Relaxed structures: La4AsTe3

In La4AsTe3, every As atom was replaced by P, Sb or Bi. Each began in the structure of La4AsTe3, and the atoms and the lattice relaxed within its symmetry.

La4AsTe3 (Cmmm), relaxed in r2SCAN:
{"group": "Cmmm", "cell": {"a": 9.152, "b": 12.856, "c": 4.511}, "sites": [["As", "2c", 0, 0.5, 0.5], ["La", "4g", 0.2274, 0.5, 0], ["La", "4j", 0, 0.2629, 0.5], ["Te", "2d", 0, 0, 0.5], ["Te", "4e", 0.25, 0.25, 0]]}

La4AsTe3 (Cmmm), relaxed in HSE12s:
{"group": "Cmmm", "cell": {"a": 9.132, "b": 12.805, "c": 4.488}, "sites": [["As", "2c", 0, 0.5, 0.5], ["La", "4g", 0.2271, 0.5, 0], ["La", "4j", 0, 0.2637, 0.5], ["Te", "2d", 0, 0, 0.5], ["Te", "4e", 0.25, 0.25, 0]]}

La4AsTe3 (Cmmm), relaxed in HSE06:
{"group": "Cmmm", "cell": {"a": 9.121, "b": 12.79, "c": 4.483}, "sites": [["As", "2c", 0, 0.5, 0.5], ["La", "4g", 0.227, 0.5, 0], ["La", "4j", 0, 0.2637, 0.5], ["Te", "2d", 0, 0, 0.5], ["Te", "4e", 0.25, 0.25, 0]]}

La4PTe3 (Cmmm), relaxed in PBEsol:
{"group": "Cmmm", "cell": {"a": 9.006, "b": 12.592, "c": 4.396}, "sites": [["La", "4g", 0.2229, 0.5, 0], ["La", "4j", 0, 0.2658, 0.5], ["P", "2c", 0, 0.5, 0.5], ["Te", "2d", 0, 0, 0.5], ["Te", "4e", 0.25, 0.25, 0]]}

La4PTe3 (Cmmm), relaxed in HSE12s:
{"group": "Cmmm", "cell": {"a": 9.128, "b": 12.747, "c": 4.442}, "sites": [["La", "4g", 0.2209, 0.5, 0], ["La", "4j", 0, 0.268, 0.5], ["P", "2c", 0, 0.5, 0.5], ["Te", "2d", 0, 0, 0.5], ["Te", "4e", 0.25, 0.25, 0]]}

La4PTe3 (Cmmm), relaxed in HSE06:
{"group": "Cmmm", "cell": {"a": 9.121, "b": 12.734, "c": 4.436}, "sites": [["La", "4g", 0.2207, 0.5, 0], ["La", "4j", 0, 0.268, 0.5], ["P", "2c", 0, 0.5, 0.5], ["Te", "2d", 0, 0, 0.5], ["Te", "4e", 0.25, 0.25, 0]]}

La4SbTe3 (Cmmm), relaxed in PBEsol:
{"group": "Cmmm", "cell": {"a": 9.055, "b": 12.816, "c": 4.534}, "sites": [["La", "4g", 0.2456, 0.5, 0], ["La", "4j", 0, 0.2523, 0.5], ["Sb", "2c", 0, 0.5, 0.5], ["Te", "2d", 0, 0, 0.5], ["Te", "4e", 0.25, 0.25, 0]]}

La4SbTe3 (Cmmm), relaxed in HSE12s:
{"group": "Cmmm", "cell": {"a": 9.204, "b": 12.959, "c": 4.575}, "sites": [["La", "4g", 0.2426, 0.5, 0], ["La", "4j", 0, 0.2542, 0.5], ["Sb", "2c", 0, 0.5, 0.5], ["Te", "2d", 0, 0, 0.5], ["Te", "4e", 0.25, 0.25, 0]]}

La4SbTe3 (Cmmm), relaxed in HSE06:
{"group": "Cmmm", "cell": {"a": 9.191, "b": 12.941, "c": 4.57}, "sites": [["La", "4g", 0.2427, 0.5, 0], ["La", "4j", 0, 0.2542, 0.5], ["Sb", "2c", 0, 0.5, 0.5], ["Te", "2d", 0, 0, 0.5], ["Te", "4e", 0.25, 0.25, 0]]}

La4BiTe3 (Cmmm), relaxed in PBEsol:
{"group": "Cmmm", "cell": {"a": 9.086, "b": 12.867, "c": 4.556}, "sites": [["Bi", "2c", 0, 0.5, 0.5], ["La", "4g", 0.2485, 0, 0], ["La", "4j", 0, 0.2492, 0.5], ["Te", "2d", 0, 0, 0.5], ["Te", "4e", 0.25, 0.25, 0]]}

La4BiTe3 (Cmmm), relaxed in HSE12s:
{"group": "Cmmm", "cell": {"a": 9.224, "b": 13.005, "c": 4.597}, "sites": [["Bi", "2c", 0, 0.5, 0.5], ["La", "4g", 0.2499, 0.5, 0], ["La", "4j", 0, 0.2499, 0.5], ["Te", "2d", 0, 0, 0.5], ["Te", "4e", 0.25, 0.25, 0]]}

La4BiTe3 (Cmmm), relaxed in HSE06:
{"group": "Cmmm", "cell": {"a": 9.21, "b": 12.987, "c": 4.592}, "sites": [["Bi", "2c", 0, 0.5, 0.5], ["La", "4g", 0.2498, 0, 0], ["La", "4j", 0, 0.2497, 0.5], ["Te", "2d", 0, 0, 0.5], ["Te", "4e", 0.25, 0.25, 0]]}

La4SbTe3 (Cmmm), held on the lattice of La4AsTe3, relaxed in r2SCAN:
{"group": "Cmmm", "cell": {"a": 9.152, "b": 12.857, "c": 4.511}, "sites": [["La", "4g", 0.2445, 0.5, 0], ["La", "4j", 0, 0.2529, 0.5], ["Sb", "2c", 0, 0.5, 0.5], ["Te", "2d", 0, 0, 0.5], ["Te", "4e", 0.25, 0.25, 0]]}

La4SbTe3 (Cmmm), held on the lattice of La4AsTe3, relaxed in PBEsol:
{"group": "Cmmm", "cell": {"a": 8.999, "b": 12.651, "c": 4.444}, "sites": [["La", "4g", 0.2463, 0.5, 0], ["La", "4j", 0, 0.2519, 0.5], ["Sb", "2c", 0, 0.5, 0.5], ["Te", "2d", 0, 0, 0.5], ["Te", "4e", 0.25, 0.25, 0]]}

La4SbTe3 (Cmmm), held on the lattice of La4AsTe3, relaxed in HSE12s:
{"group": "Cmmm", "cell": {"a": 9.132, "b": 12.805, "c": 4.488}, "sites": [["La", "4g", 0.2439, 0.5, 0], ["La", "4j", 0, 0.2534, 0.5], ["Sb", "2c", 0, 0.5, 0.5], ["Te", "2d", 0, 0, 0.5], ["Te", "4e", 0.25, 0.25, 0]]}

La4SbTe3 (Cmmm), held on the lattice of La4AsTe3, relaxed in HSE06:
{"group": "Cmmm", "cell": {"a": 9.122, "b": 12.791, "c": 4.482}, "sites": [["La", "4g", 0.244, 0.5, 0], ["La", "4j", 0, 0.2534, 0.5], ["Sb", "2c", 0, 0.5, 0.5], ["Te", "2d", 0, 0, 0.5], ["Te", "4e", 0.25, 0.25, 0]]}
